Crystal record: Cs5AgBr4 (I4/mmm)

The starting structure is a calculated one from the Alexandria database (agm006086822).

Method
r2SCAN: meta-GGA DFT (our DFT code), gave the structure
G0W0@r2SCAN: many-body GW (VASP), at the r2SCAN geometry
PBEsol: plane-wave DFT (our DFT code), relaxed for itself
PET-MAD-S 1.6: machine-learned potential, relaxed for itself

Computing times, on virtual CPUs of a shared AMD EPYC server
Method | k-points | One run
r2SCAN (our DFT code) | 5×5×5 | 90 s on 1 CPU
PBEsol (our DFT code) | 5×5×5 | 51 s on 1 CPU
r2SCAN-L (VASP) | 5×5×5 | not given
r2SCAN+D4 (our DFT code) | 5×5×5 | 47 s on 1 CPU
HSE06 (our DFT code) | 3×3×3 | 68 s on 2 CPUs
DSH (our DFT code) | 3×3×3 | 85 s on 2 CPUs
G0W0@r2SCAN (VASP) | 2×2×2 | not given
evGW0@r2SCAN (VASP) | 2×2×2 | not given
PET-MAD-S 1.6 | n/a | under 1 s on 1 CPU
One run is the wall time to compute the 10-atom cell from scratch, at fixed geometry with those k-points, plus any analysis of its bands, orbitals and charges, which differs between methods. One run of DSH (our DFT code) leaves out the run for its permittivity.

The G0W0@r2SCAN gap is rough, as its basis and k-mesh aren't fully converged. The formation energy's elemental references include the Br2 molecule.

Properties
Property | r2SCAN | G0W0@r2SCAN | PBEsol | PET-MAD-S 1.6
Band gap (eV) | 1.82 | 3.63 | 1.54 | n/a
Formation energy (eV/atom) | −1.657 | n/a | −1.468 | −1.666
Volume per atom (Å³) | 49.87 | n/a | 47.25 | 49.58
Bulk modulus (GPa) | n/a | n/a | 11 | 10
Harmonic-mean electron mass (m_e) | 0.452 | n/a | 0.411 | n/a
Harmonic-mean hole mass (m_e) | 0.72 | n/a | 0.59 | n/a
Long-wavelength refractive index | 1.70 | n/a | 1.78 | n/a

In r2SCAN the gap is direct; the valence edge is mainly Ag s. The self-consistent evGW0@r2SCAN in the program VASP gives a band gap of 3.82 eV.

Stability
At 0 K, r2SCAN finds a vibration that is very soft or unstable.

Structure
data_Cs5AgBr4
_symmetry_space_group_name_H-M 'I4/mmm'
_symmetry_Int_Tables_number 139
_cell_length_a 5.203
_cell_length_b 5.203
_cell_length_c 36.842
_cell_angle_alpha 90
_cell_angle_beta 90
_cell_angle_gamma 90
loop_
_atom_site_label
_atom_site_fract_x
_atom_site_fract_y
_atom_site_fract_z
Br1 0 0 0.1006
Br2 0 0 0.2992
Ag1 0 0 0.5
Cs1 0 0 0
Cs2 0 0 0.2001
Cs3 0 0 0.398